Relaxed structures: Hf5S3Se5Te2

In Hf5S3Se5Te2, one Se atom in 15 (site 2 of 5) was replaced by P, Br or I. All runs used one cell of 45 atoms, in which the atoms and the lattice relaxed.

Hf5S3Se5Te2 (P3m1), relaxed in rVV10:
{"group": "P3m1", "cell": {"a": 3.789, "c": 31.207}, "sites": [["Hf", "1c", "2/3", "1/3", 0.0059], ["Hf", "1c", "2/3", "1/3", 0.1983], ["Hf", "1c", "2/3", "1/3", 0.3898], ["Hf", "1c", "2/3", "1/3", 0.6039], ["Hf", "1c", "2/3", "1/3", 0.7996], ["S", "1a", 0, 0, 0.2432], ["S", "1b", "1/3", "2/3", 0.1534], ["S", "1b", "1/3", "2/3", 0.9617], ["Se", "1a", 0, 0, 0.0575], ["Se", "1a", 0, 0, 0.4409], ["Se", "1a", 0, 0, 0.6534], ["Se", "1b", "1/3", "2/3", 0.3389], ["Se", "1b", "1/3", "2/3", 0.7501], ["Te", "1a", 0, 0, 0.8609], ["Te", "1b", "1/3", "2/3", 0.5426]]}

Hf5S3Se5Te2 (P3m1), relaxed in HSE06+D3(BJ):
{"group": "P3m1", "cell": {"a": 3.702, "c": 30.051}, "sites": [["Hf", "1b", "1/3", "2/3", 0.2008], ["Hf", "1b", "1/3", "2/3", 0.3965], ["Hf", "1b", "1/3", "2/3", 0.6086], ["Hf", "1b", "1/3", "2/3", 0.8013], ["Hf", "1b", "1/3", "2/3", 0.9952], ["S", "1a", 0, 0, 0.7549], ["S", "1c", "2/3", "1/3", 0.0411], ["S", "1c", "2/3", "1/3", 0.8478], ["Se", "1a", 0, 0, 0.3455], ["Se", "1a", 0, 0, 0.5562], ["Se", "1a", 0, 0, 0.9423], ["Se", "1c", "2/3", "1/3", 0.2517], ["Se", "1c", "2/3", "1/3", 0.6608], ["Te", "1a", 0, 0, 0.1384], ["Te", "1c", "2/3", "1/3", 0.4589]]}

P substituting for Se (site 2 of 5) in Hf5S3Se5Te2 (P3m1), 1 in 15, relaxed in r2SCAN+D3(BJ):
{"group": "P31m", "cell": {"a": 6.478, "c": 31.266}, "sites": [["Hf", "3c", 0, 0.3227, 0.7959], ["Hf", "3c", 0, 0.3333, 0.0059], ["Hf", "3c", 0, "1/3", 0.1988], ["Hf", "3c", 0, 0.3333, 0.3907], ["Hf", "3c", 0, 0.3335, 0.6045], ["P", "1a", 0, 0, 0.7523], ["S", "1a", 0, 0, 0.1546], ["S", "1a", 0, 0, 0.9624], ["S", "2b", "1/3", "2/3", 0.1546], ["S", "2b", "1/3", "2/3", 0.9625], ["S", "3c", 0, "2/3", 0.2432], ["Se", "1a", 0, 0, 0.3408], ["Se", "2b", "1/3", "2/3", 0.3408], ["Se", "2b", "1/3", "2/3", 0.7491], ["Se", "3c", 0, 0.6667, 0.4408], ["Se", "3c", 0, 0.6667, 0.0566], ["Se", "3c", 0, 0.6673, 0.6529], ["Te", "1a", 0, 0, 0.5443], ["Te", "2b", "1/3", "2/3", 0.5442], ["Te", "3c", 0, 0.6619, 0.8583]]}

P substituting for Se (site 2 of 5) in Hf5S3Se5Te2 (P3m1), 1 in 15, relaxed in rVV10:
{"group": "P31m", "cell": {"a": 6.545, "c": 31.254}, "sites": [["Hf", "3c", 0, 0.3219, 0.7963], ["Hf", "3c", 0, 0.3333, 0.0061], ["Hf", "3c", 0, "1/3", 0.1986], ["Hf", "3c", 0, 0.3333, 0.3901], ["Hf", "3c", 0, 0.3336, 0.6045], ["P", "1a", 0, 0, 0.752], ["S", "1a", 0, 0, 0.1537], ["S", "1a", 0, 0, 0.962], ["S", "2b", "1/3", "2/3", 0.1537], ["S", "2b", "1/3", "2/3", 0.9621], ["S", "3c", 0, 0.6667, 0.2436], ["Se", "1a", 0, 0, 0.3392], ["Se", "2b", "1/3", "2/3", 0.3392], ["Se", "2b", "1/3", "2/3", 0.7487], ["Se", "3c", 0, 0.6667, 0.4413], ["Se", "3c", 0, 0.6667, 0.058], ["Se", "3c", 0, 0.6674, 0.6539], ["Te", "1a", 0, 0, 0.5429], ["Te", "2b", "1/3", "2/3", 0.5428], ["Te", "3c", 0, 0.6618, 0.86]]}

P substituting for Se (site 2 of 5) in Hf5S3Se5Te2 (P3m1), 1 in 15, relaxed in HSE06+D3(BJ):
{"group": "P31m", "cell": {"a": 6.392, "c": 30.11}, "sites": [["Hf", "3c", 0, 0.3228, 0.7957], ["Hf", "3c", 0, 0.3333, 0.0051], ["Hf", "3c", 0, "1/3", 0.1989], ["Hf", "3c", 0, 0.3333, 0.3918], ["Hf", "3c", 0, 0.3337, 0.6043], ["P", "1a", 0, 0, 0.7494], ["S", "1a", 0, 0, 0.1525], ["S", "1a", 0, 0, 0.9592], ["S", "2b", "1/3", "2/3", 0.1525], ["S", "2b", "1/3", "2/3", 0.9594], ["S", "3c", 0, 0.6667, 0.2455], ["Se", "1a", 0, 0, 0.3395], ["Se", "2b", "1/3", "2/3", 0.3395], ["Se", "2b", "1/3", "2/3", 0.7465], ["Se", "3c", 0, 0.6667, 0.4443], ["Se", "3c", 0, 0.6667, 0.0582], ["Se", "3c", 0, 0.6679, 0.6552], ["Te", "1a", 0, 0, 0.5417], ["Te", "2b", "1/3", "2/3", 0.5417], ["Te", "3c", 0, 0.6617, 0.8605]]}

Br substituting for Se (site 2 of 5) in Hf5S3Se5Te2 (P3m1), 1 in 15, relaxed in r2SCAN+D3(BJ):
{"group": "P31m", "cell": {"a": 6.49, "c": 31.253}, "sites": [["Br", "1a", 0, 0, 0.7498], ["Hf", "3c", 0, 0.3333, 0.6032], ["Hf", "3c", 0, 0.3333, 0.1983], ["Hf", "3c", 0, 0.3333, 0.39], ["Hf", "3c", 0, 0.3334, 0.0057], ["Hf", "3c", 0, 0.3501, 0.8018], ["S", "1a", 0, 0, 0.154], ["S", "1a", 0, 0, 0.962], ["S", "2b", "1/3", "2/3", 0.154], ["S", "2b", "1/3", "2/3", 0.9619], ["S", "3c", 0, 0.6667, 0.2425], ["Se", "1a", 0, 0, 0.3402], ["Se", "2b", "1/3", "2/3", 0.3402], ["Se", "2b", "1/3", "2/3", 0.751], ["Se", "3c", 0, 0.6663, 0.6519], ["Se", "3c", 0, 0.6666, 0.0561], ["Se", "3c", 0, 0.6667, 0.44], ["Te", "1a", 0, 0, 0.5433], ["Te", "2b", "1/3", "2/3", 0.5433], ["Te", "3c", 0, 0.6732, 0.8604]]}

Br substituting for Se (site 2 of 5) in Hf5S3Se5Te2 (P3m1), 1 in 15, relaxed in rVV10:
{"group": "P31m", "cell": {"a": 6.562, "c": 31.213}, "sites": [["Br", "1a", 0, 0, 0.7492], ["Hf", "3c", 0, 0.3332, 0.6033], ["Hf", "3c", 0, "1/3", 0.3895], ["Hf", "3c", 0, 0.3333, 0.1981], ["Hf", "3c", 0, 0.3334, 0.0059], ["Hf", "3c", 0, 0.3513, 0.8021], ["S", "1a", 0, 0, 0.1532], ["S", "1a", 0, 0, 0.9617], ["S", "2b", "1/3", "2/3", 0.1532], ["S", "2b", "1/3", "2/3", 0.9614], ["S", "3c", 0, 0.6667, 0.243], ["Se", "1a", 0, 0, 0.3387], ["Se", "2b", "1/3", "2/3", 0.3387], ["Se", "2b", "1/3", "2/3", 0.7501], ["Se", "3c", 0, 0.6662, 0.6529], ["Se", "3c", 0, 0.6666, 0.0575], ["Se", "3c", 0, 0.6667, 0.4406], ["Te", "1a", 0, 0, 0.5421], ["Te", "2b", "1/3", "2/3", 0.5421], ["Te", "3c", 0, 0.6735, 0.8619]]}

Br substituting for Se (site 2 of 5) in Hf5S3Se5Te2 (P3m1), 1 in 15, relaxed in HSE06+D3(BJ):
{"group": "P31m", "cell": {"a": 6.404, "c": 30.125}, "sites": [["Br", "1a", 0, 0, 0.7476], ["Hf", "3c", 0, 0.3332, 0.6027], ["Hf", "3c", 0, 0.3333, 0.1984], ["Hf", "3c", 0, 0.3333, 0.391], ["Hf", "3c", 0, 0.3334, 0.005], ["Hf", "3c", 0, 0.3485, 0.8017], ["S", "1a", 0, 0, 0.152], ["S", "1a", 0, 0, 0.9592], ["S", "2b", "1/3", "2/3", 0.152], ["S", "2b", "1/3", "2/3", 0.959], ["S", "3c", 0, 0.6667, 0.2448], ["Se", "1a", 0, 0, 0.3389], ["Se", "2b", "1/3", "2/3", 0.3389], ["Se", "2b", "1/3", "2/3", 0.7484], ["Se", "3c", 0, 0.666, 0.6538], ["Se", "3c", 0, 0.6666, 0.0578], ["Se", "3c", 0, 0.6667, 0.4434], ["Te", "1a", 0, 0, 0.5405], ["Te", "2b", "1/3", "2/3", 0.5405], ["Te", "3c", 0, 0.6728, 0.8626]]}

I substituting for Se (site 2 of 5) in Hf5S3Se5Te2 (P3m1), 1 in 15, relaxed in r2SCAN+D3(BJ):
{"group": "P31m", "cell": {"a": 6.502, "c": 31.415}, "sites": [["Hf", "3c", 0, 0.3329, 0.6009], ["Hf", "3c", 0, 0.3333, 0.3891], ["Hf", "3c", 0, 0.3333, 0.1984], ["Hf", "3c", 0, 0.3334, 0.0069], ["Hf", "3c", 0, 0.3517, 0.8045], ["I", "1a", 0, 0, 0.745], ["S", "1a", 0, 0, 0.1545], ["S", "1a", 0, 0, 0.9637], ["S", "2b", "1/3", "2/3", 0.1545], ["S", "2b", "1/3", "2/3", 0.9635], ["S", "3c", 0, 0.6667, 0.2423], ["Se", "1a", 0, 0, 0.3396], ["Se", "2b", "1/3", "2/3", 0.3396], ["Se", "2b", "1/3", "2/3", 0.7539], ["Se", "3c", 0, 0.6654, 0.6493], ["Se", "3c", 0, 0.6666, 0.0571], ["Se", "3c", 0, 0.6667, 0.4387], ["Te", "1a", 0, 0, 0.5414], ["Te", "2b", "1/3", "2/3", 0.5414], ["Te", "3c", 0, 0.6745, 0.8627]]}

I substituting for Se (site 2 of 5) in Hf5S3Se5Te2 (P3m1), 1 in 15, relaxed in rVV10:
{"group": "P31m", "cell": {"a": 6.573, "c": 31.368}, "sites": [["Hf", "3c", 0, 0.3328, 0.601], ["Hf", "3c", 0, 0.3333, 0.3885], ["Hf", "3c", 0, 0.3333, 0.1983], ["Hf", "3c", 0, 0.3334, 0.0072], ["Hf", "3c", 0, 0.3528, 0.8048], ["I", "1a", 0, 0, 0.7445], ["S", "1a", 0, 0, 0.1537], ["S", "1a", 0, 0, 0.9633], ["S", "2b", "1/3", "2/3", 0.1537], ["S", "2b", "1/3", "2/3", 0.963], ["S", "3c", 0, 0.6667, 0.2428], ["Se", "1a", 0, 0, 0.338], ["Se", "2b", "1/3", "2/3", 0.338], ["Se", "2b", "1/3", "2/3", 0.7529], ["Se", "3c", 0, 0.665, 0.6504], ["Se", "3c", 0, 0.6666, 0.0584], ["Se", "3c", 0, 0.6667, 0.4394], ["Te", "1a", 0, 0, 0.5402], ["Te", "2b", "1/3", "2/3", 0.5403], ["Te", "3c", 0, 0.6748, 0.8641]]}

I substituting for Se (site 2 of 5) in Hf5S3Se5Te2 (P3m1), 1 in 15, relaxed in HSE06+D3(BJ):
{"group": "P31m", "cell": {"a": 6.414, "c": 30.253}, "sites": [["Hf", "3c", 0, 0.3327, 0.6008], ["Hf", "3c", 0, 0.3333, 0.3902], ["Hf", "3c", 0, 0.3333, 0.1986], ["Hf", "3c", 0, 0.3335, 0.0062], ["Hf", "3c", 0, 0.3506, 0.804], ["I", "1a", 0, 0, 0.7429], ["S", "1a", 0, 0, 0.1525], ["S", "1a", 0, 0, 0.9607], ["S", "2b", "1/3", "2/3", 0.1525], ["S", "2b", "1/3", "2/3", 0.9604], ["S", "3c", 0, 0.6667, 0.2447], ["Se", "1a", 0, 0, 0.3383], ["Se", "2b", "1/3", "2/3", 0.3383], ["Se", "2b", "1/3", "2/3", 0.7508], ["Se", "3c", 0, 0.6646, 0.6517], ["Se", "3c", 0, 0.6666, 0.0586], ["Se", "3c", 0, 0.6667, 0.4423], ["Te", "1a", 0, 0, 0.5389], ["Te", "2b", "1/3", "2/3", 0.539], ["Te", "3c", 0, 0.6741, 0.8646]]}
